Tetragonal TaHfW3 from first principles

This crystal was built from TaNbW3 (I4mm; itself made from W by substitution) by replacing Nb by Hf.

We optimised the atoms and lattice with plane-wave r2SCAN in our DFT code, keeping the symmetry. For comparison we relaxed it with PBEsol (our DFT code).

Computing times, on virtual CPUs of a shared AMD EPYC server
Method | k-points | One run
r2SCAN (our DFT code) | 11×11×11 | 1.7 min on 1 CPU
PBEsol (our DFT code) | 11×11×11 | 54 s on 1 CPU
rMS-RPBEl (VASP) | 11×11×11 | not given
r2SCAN+rVV10 (VASP) | 11×11×11 | not given
HSE06 (our DFT code) | 9×9×9 | 52 s on 8 CPUs
One run is the wall time to compute the 5-atom cell from scratch, at fixed geometry with those k-points, plus any analysis of its bands, orbitals and charges, which differs between methods.

The plasma energy is the unscreened one, from the bands' slopes on the Fermi surface, which was sampled on a fine grid of its own, and not on the k-mesh. It is not the plasmon's energy, which is shifted by transitions between bands. Among metals that have been measured, Drude fits to optical data mostly come within 10% of such values for simple and noble metals. They are up to about 40% lower for transition metals and their compounds, and lower still for strongly correlated ones. The mean over directions is a root mean square. Spin-orbit coupling can matter with Hf, Ta and W: in tests on metals with 5d elements, it lowered the plasma energy by 5% typically and 17% at most. The resistivity is only the part that phonons cause in a perfect, ordered crystal, by the Boltzmann equation with harmonic phonons and no thermal expansion. In tests, half of 74 compounds measured 1.1 to 2 times r2SCAN's value, or 1.2 to 2.1 times PBEsol's, in part from their defects. A quarter measured more, carbides often several times as much, and a few about a third less than was computed. Spin-orbit coupling is left out, and can matter with Hf or Ta or W: in tests with Ta, W, Re, Ir and Pt, leaving it out put the resistivity 4 to 36% low. The mean over directions is the inverse of the mean conductivity, and is near a polycrystal's value.

{"space_group": "I4mm (No. 107)", "abc_angstrom": [3.232, 3.232, 16.449], "angles": [90, 90, 90], "sites": [["Hf", "2a", 0, 0, 0.1998], ["Ta", "2a", 0, 0, 0.0002], ["W", "2a", 0, 0, 0.3974], ["W", "2a", 0, 0, 0.8087], ["W", "2a", 0, 0, 0.5938]]}

At 0 K, r2SCAN finds no imaginary vibration in a supercell of 320 atoms.

Property | r2SCAN | PBEsol
Formation energy (eV/atom) | 0.005 | −0.014
Volume per atom (Å³) | 17.18 | 16.86
Resistivity from phonons at 300 K (mean over directions), in μΩ cm | 12.08 | 10.12
Drude plasma energy (mean over directions), in eV | 6.35 | 6.62

It has no band gap in r2SCAN. It has none in HSE06 either.